Relaxed structures: Nb2W5C2N5

The amount of Zr in Nb2W5C2N5 was varied, by putting it in place of one W atom (site 1 of 3) in cells of 42 and 14 atoms. In each cell the atoms and the lattice relaxed.

Nb2W5C2N5 (P-6m2), relaxed in PBEsol (Quantum ESPRESSO):
{"group": "P-6m2", "cell": {"a": 2.89, "c": 19.881}, "sites": [["C", "2i", "2/3", "1/3", 0.3582], ["N", "1f", "2/3", "1/3", 0.5], ["N", "2i", "2/3", "1/3", 0.0696], ["N", "2i", "2/3", "1/3", 0.2174], ["Nb", "2g", 0, 0, 0.1436], ["W", "1a", 0, 0, 0], ["W", "2g", 0, 0, 0.2877], ["W", "2g", 0, 0, 0.4284]]}

Zr substituting for W (site 1 of 3) in Nb2W5C2N5 (P-6m2), 6.67% Zr, relaxed in r2SCAN (VASP):
{"group": "P-62m", "cell": {"a": 5.056, "c": 19.99}, "sites": [["C", "6i", 0, 0.6667, 0.3585], ["N", "3g", 0, 0.6666, 0.5], ["N", "6i", 0, 0.6592, 0.0714], ["N", "6i", 0, 0.6661, 0.218], ["Nb", "2e", 0, 0, 0.1445], ["Nb", "4h", "1/3", "2/3", 0.1446], ["W", "2c", "1/3", "2/3", 0], ["W", "2e", 0, 0, 0.2884], ["W", "2e", 0, 0, 0.4283], ["W", "4h", "1/3", "2/3", 0.2885], ["W", "4h", "1/3", "2/3", 0.4282], ["Zr", "1a", 0, 0, 0]]}

Zr substituting for W (site 1 of 3) in Nb2W5C2N5 (P-6m2), 6.67% Zr, relaxed in PBEsol (Quantum ESPRESSO):
{"group": "P-62m", "cell": {"a": 5.026, "c": 19.87}, "sites": [["C", "6i", 0, 0.6668, 0.3584], ["N", "3g", 0, 0.6665, 0.5], ["N", "6i", 0, 0.6589, 0.0714], ["N", "6i", 0, 0.6663, 0.2177], ["Nb", "2e", 0, 0, 0.1442], ["Nb", "4h", "1/3", "2/3", 0.1445], ["W", "2c", "1/3", "2/3", 0], ["W", "2e", 0, 0, 0.2879], ["W", "2e", 0, 0, 0.4285], ["W", "4h", "1/3", "2/3", 0.288], ["W", "4h", "1/3", "2/3", 0.4284], ["Zr", "1a", 0, 0, 0]]}

Zr substituting for W (site 1 of 3) in Nb2W5C2N5 (P-6m2), 20% Zr, relaxed in r2SCAN (VASP):
14
Lattice="2.9391 0 0 -1.4695 2.5453 0 0 0 20.0793" pbc="T T T"
Zr 0 0 0
N 1.47 0.848 1.586
Nb 0 0 2.951
N 1.47 0.848 4.455
W 0 0 5.827
C 1.47 0.848 7.236
W 0 0 8.615
N 1.47 0.848 10.04
W 0 0 11.464
C 1.47 0.848 12.843
W 0 0 14.252
N 1.47 0.848 15.625
Nb 0 0 17.128
N 1.47 0.848 18.493

Zr substituting for W (site 1 of 3) in Nb2W5C2N5 (P-6m2), 20% Zr, relaxed in PBEsol (Quantum ESPRESSO):
14
Lattice="2.9215 0 0 -1.4607 2.5301 0 0 0 19.9379" pbc="T T T"
Zr 0 0 0
N 1.461 0.843 1.564
Nb 0 0 2.924
N 1.461 0.843 4.406
W 0 0 5.775
C 1.461 0.843 7.178
W 0 0 8.556
N 1.461 0.843 9.969
W 0 0 11.382
C 1.461 0.843 12.76
W 0 0 14.163
N 1.461 0.843 15.532
Nb 0 0 17.013
N 1.461 0.843 18.374
